Relaxed structures: C3H3N7S3

Hydrostatic pressure was applied to C3H3N7S3. The atoms and the lattice relaxed at each pressure.

C3H3N7S3 (P-1), relaxed in HSE06+D3 (VASP):
{"group": "P-1", "cell": {"a": 5.098, "b": 9.654, "c": 10.339, "alpha": 112.06, "beta": 93.6, "gamma": 101.62}, "sites": [["C", "2i", 0.0121, 0.2205, 0.6923], ["C", "2i", 0.1478, 0.8297, 0.5169], ["C", "2i", 0.3352, 0.8599, 0.6458], ["H", "2i", 0.256, 0.923, 0.74], ["H", "2i", 0.4111, 0.2102, 0.6385], ["H", "2i", 0.4609, 0.0786, 0.355], ["N", "2i", 0.0653, 0.2534, 0.834], ["N", "2i", 0.109, 0.1696, 0.4786], ["N", "2i", 0.1247, 0.7247, 0.0986], ["N", "2i", 0.2086, 0.2014, 0.6128], ["N", "2i", 0.2195, 0.7983, 0.3858], ["N", "2i", 0.2778, 0.7016, 0.0241], ["N", "2i", 0.3846, 0.2853, 0.2291], ["S", "2i", 0.2364, 0.1112, 0.1195], ["S", "2i", 0.3136, 0.4432, 0.231], ["S", "2i", 0.3545, 0.6742, 0.641]]}

C3H3N7S3 (P-1), relaxed in r2SCAN+rVV10 (our DFT code):
{"group": "P-1", "cell": {"a": 5.111, "b": 9.267, "c": 9.977, "alpha": 112.34, "beta": 92.99, "gamma": 100.3}, "sites": [["C", "2i", 0.0159, 0.2237, 0.7022], ["C", "2i", 0.1397, 0.832, 0.515], ["C", "2i", 0.3257, 0.8647, 0.6475], ["H", "2i", 0.2437, 0.9284, 0.7467], ["H", "2i", 0.4177, 0.2167, 0.6466], ["H", "2i", 0.4739, 0.0716, 0.3543], ["N", "2i", 0.0651, 0.2603, 0.8495], ["N", "2i", 0.1186, 0.1705, 0.4798], ["N", "2i", 0.131, 0.7198, 0.0828], ["N", "2i", 0.215, 0.7996, 0.379], ["N", "2i", 0.2155, 0.2058, 0.6199], ["N", "2i", 0.2856, 0.6974, 0.0052], ["N", "2i", 0.3716, 0.2888, 0.2317], ["S", "2i", 0.226, 0.1067, 0.1178], ["S", "2i", 0.2886, 0.4557, 0.24], ["S", "2i", 0.3573, 0.67, 0.6404]]}

C3H3N7S3 (P-1), at 1.5 GPa, relaxed in HSE06+D3 (VASP):
{"group": "P-1", "cell": {"a": 5.042, "b": 9.112, "c": 9.867, "alpha": 111.52, "beta": 92.49, "gamma": 102.42}, "sites": [["C", "2i", 0.0266, 0.2264, 0.7022], ["C", "2i", 0.1275, 0.8276, 0.5164], ["C", "2i", 0.3127, 0.8597, 0.6503], ["H", "2i", 0.2247, 0.9198, 0.7484], ["H", "2i", 0.4325, 0.2162, 0.6466], ["H", "2i", 0.4832, 0.0686, 0.3485], ["N", "2i", 0.0726, 0.2631, 0.8502], ["N", "2i", 0.1247, 0.7115, 0.0827], ["N", "2i", 0.1321, 0.172, 0.4794], ["N", "2i", 0.2048, 0.7946, 0.3798], ["N", "2i", 0.2279, 0.206, 0.6196], ["N", "2i", 0.2856, 0.6847, 0.008], ["N", "2i", 0.3778, 0.2877, 0.2312], ["S", "2i", 0.238, 0.1043, 0.114], ["S", "2i", 0.2832, 0.4513, 0.2427], ["S", "2i", 0.3499, 0.6651, 0.6415]]}

C3H3N7S3 (P-1), at 1.5 GPa, relaxed in rVV10 (our DFT code):
{"group": "P-1", "cell": {"a": 5.064, "b": 8.964, "c": 9.777, "alpha": 111.78, "beta": 92.02, "gamma": 102.97}, "sites": [["C", "2i", 0.0288, 0.2279, 0.7111], ["C", "2i", 0.122, 0.8269, 0.5121], ["C", "2i", 0.3051, 0.8586, 0.6477], ["H", "2i", 0.2169, 0.9172, 0.7488], ["H", "2i", 0.4399, 0.2177, 0.6547], ["H", "2i", 0.4883, 0.0679, 0.3498], ["N", "2i", 0.0706, 0.2666, 0.8621], ["N", "2i", 0.1317, 0.7064, 0.0718], ["N", "2i", 0.1403, 0.1733, 0.4838], ["N", "2i", 0.2028, 0.7944, 0.3733], ["N", "2i", 0.2339, 0.2077, 0.6277], ["N", "2i", 0.2908, 0.6766, 0.9935], ["N", "2i", 0.37, 0.2896, 0.2348], ["S", "2i", 0.2284, 0.0974, 0.112], ["S", "2i", 0.2645, 0.4581, 0.251], ["S", "2i", 0.3449, 0.6563, 0.6375]]}

C3H3N7S3 (P-1), at 1.5 GPa, relaxed in r2SCAN+rVV10 (our DFT code):
{"group": "P-1", "cell": {"a": 5.057, "b": 8.884, "c": 9.665, "alpha": 111.0, "beta": 92.11, "gamma": 102.76}, "sites": [["C", "2i", 0.031, 0.2268, 0.707], ["C", "2i", 0.1222, 0.829, 0.5155], ["C", "2i", 0.3077, 0.8614, 0.651], ["H", "2i", 0.221, 0.9203, 0.7522], ["H", "2i", 0.4382, 0.2175, 0.6497], ["H", "2i", 0.4877, 0.0654, 0.3485], ["N", "2i", 0.0763, 0.2656, 0.8582], ["N", "2i", 0.1238, 0.709, 0.0751], ["N", "2i", 0.1384, 0.1717, 0.4794], ["N", "2i", 0.2003, 0.7956, 0.3762], ["N", "2i", 0.2334, 0.2065, 0.6227], ["N", "2i", 0.2831, 0.6811, 0.9981], ["N", "2i", 0.3738, 0.29, 0.2325], ["S", "2i", 0.2312, 0.1006, 0.1129], ["S", "2i", 0.2744, 0.459, 0.2458], ["S", "2i", 0.3462, 0.6601, 0.641]]}

C3H3N7S3 (P-1), at 3 GPa, relaxed in HSE06+D3 (VASP):
{"group": "P-1", "cell": {"a": 5.004, "b": 8.805, "c": 9.617, "alpha": 110.33, "beta": 91.95, "gamma": 103.95}, "sites": [["C", "2i", 0.0356, 0.2276, 0.7071], ["C", "2i", 0.1158, 0.8254, 0.5155], ["C", "2i", 0.3004, 0.8568, 0.6517], ["H", "2i", 0.2083, 0.9124, 0.7515], ["H", "2i", 0.4457, 0.2169, 0.6505], ["H", "2i", 0.493, 0.0642, 0.3453], ["N", "2i", 0.0776, 0.2654, 0.8582], ["N", "2i", 0.1236, 0.7071, 0.0765], ["N", "2i", 0.1454, 0.1733, 0.4805], ["N", "2i", 0.1958, 0.7927, 0.3766], ["N", "2i", 0.2392, 0.2064, 0.6233], ["N", "2i", 0.2894, 0.6777, 0.0035], ["N", "2i", 0.3771, 0.289, 0.2328], ["S", "2i", 0.2401, 0.1005, 0.1125], ["S", "2i", 0.2682, 0.4532, 0.2473], ["S", "2i", 0.3439, 0.6574, 0.6412]]}

C3H3N7S3 (P-1), at 3 GPa, relaxed in r2SCAN+D3(BJ) (our DFT code):
{"group": "P-1", "cell": {"a": 5.025, "b": 8.633, "c": 9.479, "alpha": 108.38, "beta": 91.71, "gamma": 105.54}, "sites": [["C", "2i", 0.0441, 0.2294, 0.7104], ["C", "2i", 0.1058, 0.8236, 0.5143], ["C", "2i", 0.2893, 0.8532, 0.6508], ["H", "2i", 0.1972, 0.9041, 0.7513], ["H", "2i", 0.4533, 0.2171, 0.6534], ["H", "2i", 0.4975, 0.936, 0.6539], ["N", "2i", 0.0859, 0.2701, 0.8629], ["N", "2i", 0.117, 0.7031, 0.0735], ["N", "2i", 0.1542, 0.1725, 0.4815], ["N", "2i", 0.1861, 0.7899, 0.3743], ["N", "2i", 0.2467, 0.2053, 0.6261], ["N", "2i", 0.2802, 0.6732, 0.9996], ["N", "2i", 0.3764, 0.2901, 0.2338], ["S", "2i", 0.2387, 0.0974, 0.1129], ["S", "2i", 0.2571, 0.4544, 0.2499], ["S", "2i", 0.3367, 0.6504, 0.6414]]}

C3H3N7S3 (P-1), at 3 GPa, relaxed in r2SCAN+rVV10 (our DFT code):
{"group": "P-1", "cell": {"a": 5.027, "b": 8.592, "c": 9.447, "alpha": 108.02, "beta": 91.69, "gamma": 105.86}, "sites": [["C", "2i", 0.0456, 0.2296, 0.7112], ["C", "2i", 0.1041, 0.8228, 0.5136], ["C", "2i", 0.2879, 0.8522, 0.6503], ["H", "2i", 0.1958, 0.9026, 0.7513], ["H", "2i", 0.4548, 0.217, 0.6544], ["H", "2i", 0.4968, 0.9362, 0.6533], ["N", "2i", 0.0877, 0.2708, 0.8641], ["N", "2i", 0.1157, 0.7025, 0.0727], ["N", "2i", 0.1555, 0.1727, 0.482], ["N", "2i", 0.1845, 0.7893, 0.3735], ["N", "2i", 0.248, 0.2051, 0.6268], ["N", "2i", 0.2793, 0.6727, 0.9991], ["N", "2i", 0.3765, 0.2906, 0.2341], ["S", "2i", 0.2386, 0.0971, 0.1134], ["S", "2i", 0.2553, 0.4547, 0.2502], ["S", "2i", 0.3358, 0.6487, 0.6411]]}

C3H3N7S3 (P-1), at 4.5 GPa, relaxed in HSE06+D3 (VASP):
{"group": "P-1", "cell": {"a": 4.972, "b": 8.592, "c": 9.435, "alpha": 109.39, "beta": 91.71, "gamma": 105.0}, "sites": [["C", "2i", 0.0402, 0.2283, 0.7123], ["C", "2i", 0.109, 0.8235, 0.5137], ["C", "2i", 0.2929, 0.8533, 0.6514], ["H", "2i", 0.1985, 0.9061, 0.7526], ["H", "2i", 0.4537, 0.2174, 0.6555], ["H", "2i", 0.4981, 0.0628, 0.3443], ["N", "2i", 0.0788, 0.2676, 0.8657], ["N", "2i", 0.1265, 0.704, 0.0714], ["N", "2i", 0.1533, 0.1745, 0.4831], ["N", "2i", 0.1913, 0.7915, 0.3732], ["N", "2i", 0.2457, 0.2067, 0.628], ["N", "2i", 0.2972, 0.6735, 0.001], ["N", "2i", 0.3747, 0.29, 0.2347], ["S", "2i", 0.2388, 0.0978, 0.1128], ["S", "2i", 0.2552, 0.4537, 0.2509], ["S", "2i", 0.3411, 0.6508, 0.6401]]}

C3H3N7S3 (P-1), at 4.5 GPa, relaxed in rVV10 (our DFT code):
{"group": "P-1", "cell": {"a": 4.992, "b": 8.551, "c": 9.424, "alpha": 109.86, "beta": 91.67, "gamma": 104.98}, "sites": [["C", "2i", 0.0414, 0.2291, 0.7205], ["C", "2i", 0.105, 0.8233, 0.5091], ["C", "2i", 0.2882, 0.8518, 0.6476], ["H", "2i", 0.1953, 0.9044, 0.7509], ["H", "2i", 0.4602, 0.2179, 0.6641], ["H", "2i", 0.4995, 0.9349, 0.6525], ["N", "2i", 0.0753, 0.2716, 0.8761], ["N", "2i", 0.1363, 0.7003, 0.064], ["N", "2i", 0.1605, 0.1761, 0.4886], ["N", "2i", 0.1907, 0.793, 0.3677], ["N", "2i", 0.251, 0.2086, 0.6366], ["N", "2i", 0.308, 0.6687, 0.9925], ["N", "2i", 0.3674, 0.2911, 0.2382], ["S", "2i", 0.2288, 0.0916, 0.1115], ["S", "2i", 0.24, 0.458, 0.2562], ["S", "2i", 0.3377, 0.6431, 0.6351]]}

C3H3N7S3 (P-1), at 4.5 GPa, relaxed in r2SCAN+D3(BJ) (our DFT code):
{"group": "P-1", "cell": {"a": 4.983, "b": 8.475, "c": 9.342, "alpha": 108.46, "beta": 91.69, "gamma": 105.78}, "sites": [["C", "2i", 0.0455, 0.2292, 0.7164], ["C", "2i", 0.1017, 0.8223, 0.5118], ["C", "2i", 0.285, 0.8507, 0.6501], ["H", "2i", 0.1914, 0.9008, 0.7523], ["H", "2i", 0.4599, 0.2174, 0.6597], ["H", "2i", 0.4955, 0.936, 0.6546], ["N", "2i", 0.0831, 0.2716, 0.8713], ["N", "2i", 0.125, 0.7012, 0.0681], ["N", "2i", 0.1607, 0.1746, 0.4852], ["N", "2i", 0.1856, 0.791, 0.3706], ["N", "2i", 0.2516, 0.2065, 0.632], ["N", "2i", 0.2948, 0.6708, 0.9974], ["N", "2i", 0.373, 0.2911, 0.2362], ["S", "2i", 0.2348, 0.0944, 0.113], ["S", "2i", 0.246, 0.4557, 0.2534], ["S", "2i", 0.3352, 0.6446, 0.6392]]}

C3H3N7S3 (P-1), at 4.5 GPa, relaxed in r2SCAN+rVV10 (our DFT code):
{"group": "P-1", "cell": {"a": 4.986, "b": 8.437, "c": 9.315, "alpha": 107.8, "beta": 91.62, "gamma": 106.31}, "sites": [["C", "2i", 0.0498, 0.2297, 0.7161], ["C", "2i", 0.0979, 0.8212, 0.5117], ["C", "2i", 0.2818, 0.8494, 0.65], ["H", "2i", 0.1883, 0.8987, 0.7523], ["H", "2i", 0.4632, 0.2166, 0.6593], ["H", "2i", 0.4932, 0.9362, 0.6541], ["N", "2i", 0.0884, 0.2723, 0.871], ["N", "2i", 0.1201, 0.7009, 0.0688], ["N", "2i", 0.1636, 0.1741, 0.4847], ["N", "2i", 0.1809, 0.7889, 0.3704], ["N", "2i", 0.2546, 0.2053, 0.6315], ["N", "2i", 0.29, 0.6706, 0.9984], ["N", "2i", 0.375, 0.2914, 0.2358], ["S", "2i", 0.2374, 0.0943, 0.1133], ["S", "2i", 0.2458, 0.4552, 0.2528], ["S", "2i", 0.3323, 0.6429, 0.6397]]}
